Relaxed structures: InTe

In InTe, one Te atom in 16 was replaced by S or I. All runs used one cell of 32 atoms, in which the atoms and the lattice relaxed.

S substituting for Te in InTe (Fm-3m), 1 in 16, relaxed in r2SCAN (VASP):
{"group": "Im-3m", "cell": {"a": 12.399}, "sites": [["In", "8c", 0.25, 0.25, 0.25], ["In", "12d", 0, 0.25, 0.5], ["In", "12e", 0, 0, 0.2377], ["S", "2a", 0, 0, 0], ["Te", "6b", 0, 0, 0.5], ["Te", "24h", 0, 0.2486, 0.2486]]}

S substituting for Te in InTe (Fm-3m), 1 in 16, relaxed in PBEsol (GPAW):
{"group": "Im-3m", "cell": {"a": 12.217}, "sites": [["In", "8c", 0.25, 0.25, 0.25], ["In", "12d", 0, 0.25, 0.5], ["In", "12e", 0, 0, 0.2379], ["S", "2a", 0, 0, 0], ["Te", "6b", 0, 0, 0.5], ["Te", "24h", 0, 0.2489, 0.2489]]}

S substituting for Te in InTe (Fm-3m), 1 in 16, relaxed in SOGGA (VASP):
{"group": "Im-3m", "cell": {"a": 12.176}, "sites": [["In", "8c", 0.25, 0.25, 0.25], ["In", "12d", 0, 0.25, 0.5], ["In", "12e", 0, 0, 0.2376], ["S", "2a", 0, 0, 0], ["Te", "6b", 0, 0, 0.5], ["Te", "24h", 0, 0.249, 0.249]]}

I substituting for Te in InTe (Fm-3m), 1 in 16, relaxed in r2SCAN (VASP):
{"group": "Im-3m", "cell": {"a": 12.53}, "sites": [["I", "2a", 0, 0, 0], ["In", "8c", 0.25, 0.25, 0.25], ["In", "12d", 0, 0.25, 0.5], ["In", "12e", 0, 0, 0.2595], ["Te", "6b", 0, 0, 0.5], ["Te", "24h", 0, 0.2496, 0.2496]]}

I substituting for Te in InTe (Fm-3m), 1 in 16, relaxed in PBEsol (GPAW):
{"group": "Im-3m", "cell": {"a": 12.335}, "sites": [["I", "2a", 0, 0, 0], ["In", "8c", 0.25, 0.25, 0.25], ["In", "12d", 0, 0.25, 0.5], ["In", "12e", 0, 0, 0.2584], ["Te", "6b", 0, 0, 0.5], ["Te", "24h", 0, 0.2494, 0.2494]]}

I substituting for Te in InTe (Fm-3m), 1 in 16, relaxed in SOGGA (VASP):
{"group": "Im-3m", "cell": {"a": 12.291}, "sites": [["I", "2a", 0, 0, 0], ["In", "8c", 0.25, 0.25, 0.25], ["In", "12d", 0, 0.25, 0.5], ["In", "12e", 0, 0, 0.2578], ["Te", "6b", 0, 0, 0.5], ["Te", "24h", 0, 0.2496, 0.2496]]}
